Relaxed structures: Si7Ge

In Si7Ge, every Ge atom was replaced by C or Sn. Each began in the structure of Si7Ge, and the atoms and the lattice relaxed within its symmetry.

SnSi7 (Cm), held on the lattice of Si7Ge, relaxed in PBEsol (VASP):
{"group": "Cm", "cell": {"a": 14.34, "b": 3.848, "c": 6.659, "beta": 117.64}, "sites": [["Si", "2a", 0.031, 0.5, 0.195], ["Si", "2a", 0.2167, 0.5, 0.3785], ["Si", "2a", 0.2305, 0, 0.8995], ["Si", "2a", 0.2752, 0, 0.6059], ["Si", "2a", 0.2866, 0.5, 0.1205], ["Si", "2a", 0.4568, 0, 0.8077], ["Si", "2a", 0.4694, 0.5, 0.2878], ["Sn", "2a", 0.0339, 0, 0.7051]]}
